Relaxed structures: Mo2CrN3

Biaxial strain was applied to Mo2CrN3 in the (001) plane. Positive strain is tensile. Indices refer to the conventional cell of the ordered crystal (Cmc21). On the hexagonal axes of the simpler crystal in which Cr and Mo aren't told apart, (001) is of the type {0001}. The atoms and the rest of the lattice relaxed, so that the only stress is the imposed one.

Mo2CrN3 (Cmc21), unstable to distortion according to a learned potential, relaxed in r2SCAN:
{"group": "Cmc2_1", "cell": {"a": 2.802, "b": 14.713, "c": 5.463}, "sites": [["Cr", "4a", 0, 0.3262, 0.5022], ["Mo", "4a", 0, 0.0061, 0.4985], ["Mo", "4a", 0, 0.3342, 0.0009], ["N", "4a", 0, 0.1135, 0.2247], ["N", "4a", 0, 0.222, 0.7573], ["N", "4a", 0, 0.4415, 0.2663]]}

Mo2CrN3 (Cmc21), -1.2% biaxial strain in the (001) plane, relaxed in PBEsol:
{"group": "Cmc2_1", "cell": {"a": 2.751, "b": 14.344, "c": 5.504}, "sites": [["Cr", "4a", 0, 0.33, 0.5016], ["Mo", "4a", 0, 0.0019, 0.4991], ["Mo", "4a", 0, 0.3321, 0.0009], ["N", "4a", 0, 0.1139, 0.2309], ["N", "4a", 0, 0.2218, 0.7554], ["N", "4a", 0, 0.4413, 0.2621]]}

Mo2CrN3 (Cmc21), -1.2% biaxial strain in the (001) plane, relaxed in r2SCAN:
{"group": "Cmc2_1", "cell": {"a": 2.769, "b": 14.538, "c": 5.507}, "sites": [["Cr", "4a", 0, 0.3269, 0.5021], ["Mo", "4a", 0, 0.0047, 0.4983], ["Mo", "4a", 0, 0.3335, 0.001], ["N", "4a", 0, 0.1135, 0.2252], ["N", "4a", 0, 0.2219, 0.7573], ["N", "4a", 0, 0.4413, 0.2659]]}

Mo2CrN3 (Cmc21), +1.2% biaxial strain in the (001) plane, relaxed in PBEsol:
{"group": "Cmc2_1", "cell": {"a": 2.818, "b": 14.693, "c": 5.418}, "sites": [["Cr", "4a", 0, 0.3279, 0.5017], ["Mo", "4a", 0, 0.0042, 0.4993], ["Mo", "4a", 0, 0.3335, 0.0008], ["N", "4a", 0, 0.1139, 0.2291], ["N", "4a", 0, 0.2219, 0.7554], ["N", "4a", 0, 0.4414, 0.2637]]}

Mo2CrN3 (Cmc21), +1.2% biaxial strain in the (001) plane, relaxed in r2SCAN:
{"group": "Cmc2_1", "cell": {"a": 2.836, "b": 14.892, "c": 5.419}, "sites": [["Cr", "4a", 0, 0.3253, 0.5022], ["Mo", "4a", 0, 0.0075, 0.4987], ["Mo", "4a", 0, 0.335, 0.0008], ["N", "4a", 0, 0.1136, 0.2243], ["N", "4a", 0, 0.2221, 0.7572], ["N", "4a", 0, 0.4417, 0.2668]]}

Mo2CrN3 (Cmc21), +2.4% biaxial strain in the (001) plane, relaxed in PBEsol:
{"group": "Cmc2_1", "cell": {"a": 2.851, "b": 14.867, "c": 5.374}, "sites": [["Cr", "4a", 0, 0.3264, 0.5016], ["Mo", "4a", 0, 0.0057, 0.4996], ["Mo", "4a", 0, 0.3341, 0.0007], ["N", "4a", 0, 0.1139, 0.228], ["N", "4a", 0, 0.2219, 0.7554], ["N", "4a", 0, 0.4415, 0.2647]]}

Mo2CrN3 (Cmc21), +2.4% biaxial strain in the (001) plane, relaxed in r2SCAN:
{"group": "Cmc2_1", "cell": {"a": 2.87, "b": 15.068, "c": 5.376}, "sites": [["Cr", "4a", 0, 0.3244, 0.9979], ["Mo", "4a", 0, 0.0088, 0.0013], ["Mo", "4a", 0, 0.3357, 0.4993], ["N", "4a", 0, 0.1138, 0.2758], ["N", "4a", 0, 0.2222, 0.7428], ["N", "4a", 0, 0.442, 0.2329]]}

Mo2CrN3 (Cmc21), +2.4% biaxial strain in the (001) plane, other dimensions held, relaxed in PBEsol:
{"group": "Cmc2_1", "cell": {"a": 2.851, "b": 14.867, "c": 5.462}, "sites": [["Cr", "4a", 0, 0.3274, 0.5028], ["Mo", "4a", 0, 0.0047, 0.4986], ["Mo", "4a", 0, 0.3338, 0.0015], ["N", "4a", 0, 0.1137, 0.2291], ["N", "4a", 0, 0.222, 0.7551], ["N", "4a", 0, 0.4419, 0.2629]]}

Mo2CrN3 (Cmc21), +2.4% biaxial strain in the (001) plane, other dimensions held, relaxed in r2SCAN:
{"group": "Cmc2_1", "cell": {"a": 2.87, "b": 15.068, "c": 5.463}, "sites": [["Cr", "4a", 0, 0.3247, 0.9963], ["Mo", "4a", 0, 0.0082, 0.0026], ["Mo", "4a", 0, 0.3355, 0.4982], ["N", "4a", 0, 0.1136, 0.2754], ["N", "4a", 0, 0.2222, 0.7424], ["N", "4a", 0, 0.4425, 0.235]]}
